Crystal record: Sc2InSbTe6 (Cm)

This crystal was built from Bi2InSbTe6 (Cm; itself made from Bi2Te3 by substitution) by replacing Bi by Sc.

Method
Structure relaxed by r2SCAN+D3(BJ) in our DFT code. Also run on that structure: the hybrid HSE06+D3(BJ) (VASP). Relaxed separately: rVV10 (our DFT code).

Computing times, on virtual CPUs of a shared AMD EPYC server
Method | k-points | One run
r2SCAN+D3(BJ) (our DFT code) | 8×5×8 | 4.3 min on 2 CPUs
r2SCAN+D3(BJ) (VASP) | 8×5×8 | not given
rVV10 (our DFT code) | 8×5×8 | 2.8 min on 2 CPUs
HSE06+D3(BJ) (VASP) | 4×2×4 | not given
One run is the wall time to compute the 10-atom cell from scratch, at fixed geometry with those k-points, plus any analysis of its bands, orbitals and charges, which differs between methods. Semilocal runs correct the energies, forces and stresses of HSE06+D3(BJ) (VASP) for a coarse k-mesh, and a single run's time leaves them out.

Spin-orbit coupling is left out of the properties listed below, though the crystal holds Sb and Te. The HSE06+D3(BJ) k-mesh is coarse, which can put its gap about 0.05 eV off.

Structure
The crystal is monoclinic (Cm). Its primitive cell in POSCAR format:
Sc2InSbTe6
1.0
0 4.1564 0
-0.9715 0 7.299
10.3461 -2.0782 -0.1462
In Sb Te Sc
1 1 6 2
Direct
0.3924 0.8294 0.7848
0.6018 0.1907 0.2035
0.1746 0.4099 0.3492
0.9956 0.9805 0.9913
0.3282 0.1388 0.6563
0.6694 0.8732 0.3387
0.5031 0.4876 0.0063
0.8348 0.5961 0.6696
0.9134 0.3015 0.8267
0.0867 0.6923 0.1735

Sc has 6 Te at 2.87 to 3.11 Å; In has 5 Te at 2.80 to 3.07 Å; Sb has 6 Te at 2.89 to 3.25 Å.

Properties
Property | Method and value
Band gap (eV) | r2SCAN+D3(BJ) gives 0.16, HSE06+D3(BJ) gives 0.38, rVV10 gives 0.00
Formation energy (eV/atom) | r2SCAN+D3(BJ) gives −0.828, rVV10 gives −0.652
Volume per atom (Å³) | r2SCAN+D3(BJ) gives 31.33, rVV10 gives 32.31
Harmonic-mean electron mass (m_e) | HSE06+D3(BJ) gives 0.306
Harmonic-mean hole mass (m_e) | HSE06+D3(BJ) gives 0.32

r2SCAN in our DFT code has no result, as its electronic state failed the program's own checks.